Relaxed structures: Ca2MgO3

Films of Ca2MgO3 with (001) faces were cut to different thicknesses. Each has the bulk's composition, and bare surfaces. Indices refer to the conventional cell of the ordered crystal (Immm). On the cubic axes of the simpler crystal in which Mg and Ca aren't told apart, (001) is of the type {110}. The in-plane lattice was held at the bulk's, and all atoms relaxed.

Ca2MgO3 (Immm), relaxed in HSE06:
{"group": "Immm", "cell": {"a": 3.237, "b": 4.675, "c": 9.792}, "sites": [["Ca", "4i", 0, 0, 0.3347], ["Mg", "2a", 0, 0, 0], ["O", "2d", 0, 0.5, 0], ["O", "4j", 0, 0.5, 0.3485]]}

Ca2MgO3 (Immm), relaxed in r2SCAN+D4:
{"group": "Immm", "cell": {"a": 3.23, "b": 4.664, "c": 9.771}, "sites": [["Ca", "4i", 0, 0, 0.3343], ["Mg", "2a", 0, 0, 0], ["O", "2d", 0, 0.5, 0], ["O", "4j", 0, 0.5, 0.3486]]}

The (001) surface of Ca2MgO3 (Immm), 4.9 Å film, relaxed in HSE06:
6
Lattice="4.6754 0 0 0 3.2374 0 0 0 16.2312" pbc="T T F"
Ca 0 0 6.569
O 2.338 0 6.698
O 0 1.619 8.116
Mg 2.338 1.619 8.116
O 2.338 0 9.533
Ca 0 0 9.662

The (001) surface of Ca2MgO3 (Immm), 4.9 Å film, relaxed in PBEsol:
6
Lattice="4.6562 0 0 0 3.2298 0 0 0 16.2312" pbc="T T F"
Ca 0 0 6.569
O 2.328 0 6.701
O 0 1.615 8.116
Mg 2.328 1.615 8.116
O 2.328 0 9.53
Ca 0 0 9.662

The (001) surface of Ca2MgO3 (Immm), 4.9 Å film, relaxed in r2SCAN:
6
Lattice="4.6752 0 0 0 3.237 0 0 0 16.2312" pbc="T T F"
Ca 0 0 6.561
O 2.338 0 6.704
O 0 1.618 8.116
Mg 2.338 1.618 8.116
O 2.338 0 9.527
Ca 0 0 9.67

The (001) surface of Ca2MgO3 (Immm), 4.9 Å film, relaxed in r2SCAN+D4:
6
Lattice="4.6641 0 0 0 3.2295 0 0 0 16.2312" pbc="T T F"
Ca 0 0 6.56
O 2.332 0 6.705
O 0 1.615 8.116
Mg 2.332 1.615 8.116
O 2.332 0 9.526
Ca 0 0 9.671

The (001) surface of Ca2MgO3 (Immm), 9.8 Å film, relaxed in HSE06:
12
Lattice="4.6754 0 0 0 3.2374 0 0 0 21.1074" pbc="T T F"
Ca 0 0 6.574
O 2.338 0 6.719
O 0 1.619 8.047
Mg 2.338 1.619 8.012
O 2.338 0 9.638
Ca 0 0 9.753
Ca 2.338 1.619 11.354
O 0 1.619 11.47
Mg 0 0 13.095
O 2.338 0 13.06
O 0 1.619 14.389
Ca 2.338 1.619 14.533

The (001) surface of Ca2MgO3 (Immm), 9.8 Å film, relaxed in PBEsol:
12
Lattice="4.6562 0 0 0 3.2298 0 0 0 21.1074" pbc="T T F"
Ca 0 0 6.582
O 2.328 0 6.734
Mg 2.328 1.615 8.028
O 0 1.615 8.057
O 2.328 0 9.653
Ca 0 0 9.757
Ca 2.328 1.615 11.35
O 0 1.615 11.454
Mg 0 0 13.079
O 2.328 0 13.05
O 0 1.615 14.373
Ca 2.328 1.615 14.525

The (001) surface of Ca2MgO3 (Immm), 9.8 Å film, relaxed in r2SCAN:
12
Lattice="4.6752 0 0 0 3.237 0 0 0 21.1074" pbc="T T F"
Ca 0 0 6.565
O 2.338 0 6.727
O 0 1.618 8.049
Mg 2.338 1.618 8.018
O 2.338 0 9.637
Ca 0 0 9.753
Ca 2.338 1.618 11.354
O 0 1.618 11.47
Mg 0 0 13.089
O 2.338 0 13.058
O 0 1.618 14.381
Ca 2.338 1.618 14.543

The (001) surface of Ca2MgO3 (Immm), 9.8 Å film, relaxed in r2SCAN+D4:
12
Lattice="4.6641 0 0 0 3.2295 0 0 0 21.1074" pbc="T T F"
Ca 0 0 6.568
O 2.332 0 6.73
Mg 2.332 1.615 8.024
O 0 1.615 8.054
O 2.332 0 9.638
Ca 0 0 9.754
Ca 2.332 1.615 11.354
O 0 1.615 11.47
Mg 0 0 13.083
O 2.332 0 13.053
O 0 1.615 14.377
Ca 2.332 1.615 14.54

The (001) surface of Ca2MgO3 (Immm), 14.6 Å film, relaxed in HSE06:
18
Lattice="4.6754 0 0 0 3.2374 0 0 0 25.9835" pbc="T T F"
Ca 0 0 6.565
O 2.338 0 6.705
O 0 1.619 8.045
Mg 2.338 1.619 8.008
O 2.338 0 9.613
Ca 0 0 9.737
Ca 2.338 1.619 11.368
O 0 1.619 11.5
Mg 0 0 12.992
O 2.338 0 12.992
O 0 1.619 14.484
Ca 2.338 1.619 14.616
Ca 0 0 16.247
O 2.338 0 16.371
O 0 1.619 17.939
Mg 2.338 1.619 17.975
O 2.338 0 19.278
Ca 0 0 19.419

The (001) surface of Ca2MgO3 (Immm), 14.6 Å film, relaxed in PBEsol:
18
Lattice="4.6562 0 0 0 3.2298 0 0 0 25.9835" pbc="T T F"
Ca 0 0 6.583
O 2.328 0 6.73
Mg 2.328 1.615 8.033
O 0 1.615 8.065
O 2.328 0 9.637
Ca 0 0 9.751
Ca 2.328 1.615 11.371
O 0 1.615 11.496
Mg 0 0 12.992
O 2.328 0 12.992
O 0 1.615 14.488
Ca 2.328 1.615 14.612
Ca 0 0 16.232
O 2.328 0 16.347
O 0 1.615 17.919
Mg 2.328 1.615 17.95
O 2.328 0 19.254
Ca 0 0 19.401

The (001) surface of Ca2MgO3 (Immm), 14.6 Å film, relaxed in r2SCAN:
18
Lattice="4.6752 0 0 0 3.237 0 0 0 25.9835" pbc="T T F"
Ca 0 0 6.555
O 2.338 0 6.713
O 0 1.618 8.047
Mg 2.338 1.618 8.013
O 2.338 0 9.612
Ca 0 0 9.738
Ca 2.338 1.618 11.365
O 0 1.618 11.5
Mg 0 0 12.992
O 2.338 0 12.992
O 0 1.618 14.483
Ca 2.338 1.618 14.619
Ca 0 0 16.246
O 2.338 0 16.372
O 0 1.618 17.937
Mg 2.338 1.618 17.97
O 2.338 0 19.271
Ca 0 0 19.428

The (001) surface of Ca2MgO3 (Immm), 14.6 Å film, relaxed in r2SCAN+D4:
18
Lattice="4.6641 0 0 0 3.2295 0 0 0 25.9835" pbc="T T F"
Ca 0 0 6.563
O 2.332 0 6.721
Mg 2.332 1.615 8.024
O 0 1.615 8.056
O 2.332 0 9.618
Ca 0 0 9.744
Ca 2.332 1.615 11.368
O 0 1.615 11.504
Mg 0 0 12.992
O 2.332 0 12.992
O 0 1.615 14.48
Ca 2.332 1.615 14.616
Ca 0 0 16.24
O 2.332 0 16.366
O 0 1.615 17.927
Mg 2.332 1.615 17.96
O 2.332 0 19.262
Ca 0 0 19.42

The (001) surface of Ca2MgO3 (Immm), 19.5 Å film, relaxed in HSE06:
24
Lattice="4.6754 0 0 0 3.2374 0 0 0 30.8597" pbc="T T F"
Ca 0 0 6.554
O 2.338 0 6.696
O 0 1.619 8.034
Mg 2.338 1.619 7.998
O 2.338 0 9.605
Ca 0 0 9.727
Ca 2.338 1.619 11.356
O 0 1.619 11.485
Mg 0 0 12.987
O 2.338 0 12.988
O 0 1.619 14.459
Ca 2.338 1.619 14.599
Ca 0 0 16.26
O 2.338 0 16.401
O 0 1.619 17.871
Mg 2.338 1.619 17.872
O 2.338 0 19.375
Ca 0 0 19.503
Ca 2.338 1.619 21.133
O 0 1.619 21.255
O 2.338 0 22.826
Mg 0 0 22.862
O 0 1.619 24.164
Ca 2.338 1.619 24.305

The (001) surface of Ca2MgO3 (Immm), 19.5 Å film, relaxed in PBEsol:
24
Lattice="4.6562 0 0 0 3.2298 0 0 0 30.8597" pbc="T T F"
Ca 0 0 6.582
O 2.328 0 6.73
Mg 2.328 1.615 8.032
O 0 1.615 8.063
O 2.328 0 9.638
Ca 0 0 9.751
Ca 2.328 1.615 11.37
O 0 1.615 11.491
Mg 0 0 12.996
O 2.328 0 12.999
O 0 1.615 14.471
Ca 2.328 1.615 14.606
Ca 0 0 16.253
O 2.328 0 16.388
O 0 1.615 17.861
Mg 2.328 1.615 17.863
O 2.328 0 19.369
Ca 0 0 19.49
Ca 2.328 1.615 21.109
O 0 1.615 21.221
Mg 0 0 22.827
O 2.328 0 22.797
O 0 1.615 24.13
Ca 2.328 1.615 24.278

The (001) surface of Ca2MgO3 (Immm), 19.5 Å film, relaxed in r2SCAN:
24
Lattice="4.6752 0 0 0 3.237 0 0 0 30.8597" pbc="T T F"
Ca 0 0 6.545
O 2.338 0 6.703
O 0 1.618 8.035
Mg 2.338 1.618 8.003
O 2.338 0 9.604
Ca 0 0 9.728
Ca 2.338 1.618 11.354
O 0 1.618 11.485
Mg 0 0 12.986
O 2.338 0 12.988
O 0 1.618 14.458
Ca 2.338 1.618 14.603
Ca 0 0 16.257
O 2.338 0 16.401
O 0 1.618 17.871
Mg 2.338 1.618 17.873
O 2.338 0 19.374
Ca 0 0 19.506
Ca 2.338 1.618 21.132
O 0 1.618 21.256
O 2.338 0 22.824
Mg 0 0 22.857
O 0 1.618 24.157
Ca 2.338 1.618 24.315

The (001) surface of Ca2MgO3 (Immm), 19.5 Å film, relaxed in r2SCAN+D4:
24
Lattice="4.6641 0 0 0 3.2295 0 0 0 30.8597" pbc="T T F"
Ca 0 0 6.558
O 2.332 0 6.717
Mg 2.332 1.615 8.019
O 0 1.615 8.051
O 2.332 0 9.615
Ca 0 0 9.739
Ca 2.332 1.615 11.362
O 0 1.615 11.494
Mg 0 0 12.991
O 2.332 0 12.993
O 0 1.615 14.46
Ca 2.332 1.615 14.606
Ca 0 0 16.254
O 2.332 0 16.399
O 0 1.615 17.866
Mg 2.332 1.615 17.868
O 2.332 0 19.366
Ca 0 0 19.498
Ca 2.332 1.615 21.121
O 0 1.615 21.245
Mg 0 0 22.841
O 2.332 0 22.809
O 0 1.615 24.142
Ca 2.332 1.615 24.301
